Relaxed structures: WCr2B3

Biaxial strain was applied to WCr2B3 in the (001) plane. Positive strain is tensile. Indices refer to the conventional cell of the ordered crystal (Amm2). The atoms and the rest of the lattice relaxed, so that the only stress is the imposed one.

WCr2B3 (Amm2), -2% biaxial strain in the (001) plane, relaxed in PBEsol (VASP):
{"group": "Amm2", "cell": {"a": 8.695, "b": 2.947, "c": 8.15}, "sites": [["B", "2a", 0, 0, 0.567], ["B", "2b", 0.5, 0, 0.4436], ["B", "4c", 0.1584, 0, 0.4387], ["B", "4c", 0.3295, 0, 0.5655], ["Cr", "2a", 0, 0, 0.8551], ["Cr", "2b", 0.5, 0, 0.1426], ["Cr", "4c", 0.1612, 0, 0.1421], ["W", "4c", 0.3285, 0, 0.8496]]}

WCr2B3 (Amm2), -1% biaxial strain in the (001) plane, relaxed in PBEsol (VASP):
{"group": "Amm2", "cell": {"a": 8.784, "b": 2.978, "c": 8.088}, "sites": [["B", "2a", 0, 0, 0.5667], ["B", "2b", 0.5, 0, 0.4424], ["B", "4c", 0.1585, 0, 0.4381], ["B", "4c", 0.3296, 0, 0.5656], ["Cr", "2a", 0, 0, 0.8556], ["Cr", "2b", 0.5, 0, 0.1428], ["Cr", "4c", 0.161, 0, 0.1422], ["W", "4c", 0.3284, 0, 0.8504]]}

WCr2B3 (Amm2), +1% biaxial strain in the (001) plane, relaxed in PBEsol (VASP):
{"group": "Amm2", "cell": {"a": 8.962, "b": 3.038, "c": 7.977}, "sites": [["B", "2a", 0, 0, 0.5662], ["B", "2b", 0.5, 0, 0.4404], ["B", "4c", 0.1589, 0, 0.4372], ["B", "4c", 0.3297, 0, 0.5658], ["Cr", "2a", 0, 0, 0.8564], ["Cr", "2b", 0.5, 0, 0.1426], ["Cr", "4c", 0.1606, 0, 0.1422], ["W", "4c", 0.3283, 0, 0.852]]}

WCr2B3 (Amm2), +2% biaxial strain in the (001) plane, relaxed in PBEsol (VASP):
{"group": "Amm2", "cell": {"a": 9.05, "b": 3.068, "c": 7.927}, "sites": [["B", "2a", 0, 0, 0.5659], ["B", "2b", 0.5, 0, 0.4395], ["B", "4c", 0.1592, 0, 0.4369], ["B", "4c", 0.3298, 0, 0.5659], ["Cr", "2a", 0, 0, 0.8567], ["Cr", "2b", 0.5, 0, 0.1424], ["Cr", "4c", 0.1603, 0, 0.1422], ["W", "4c", 0.3283, 0, 0.8527]]}

WCr2B3 (Amm2), +2% biaxial strain in the (001) plane, other dimensions held, relaxed in PBEsol (VASP):
{"group": "Amm2", "cell": {"a": 9.05, "b": 3.068, "c": 8.031}, "sites": [["B", "2a", 0, 0, 0.5654], ["B", "2b", 0.5, 0, 0.4402], ["B", "4c", 0.1593, 0, 0.4373], ["B", "4c", 0.3299, 0, 0.5658], ["Cr", "2a", 0, 0, 0.857], ["Cr", "2b", 0.5, 0, 0.1424], ["Cr", "4c", 0.1609, 0, 0.1419], ["W", "4c", 0.3284, 0, 0.8525]]}
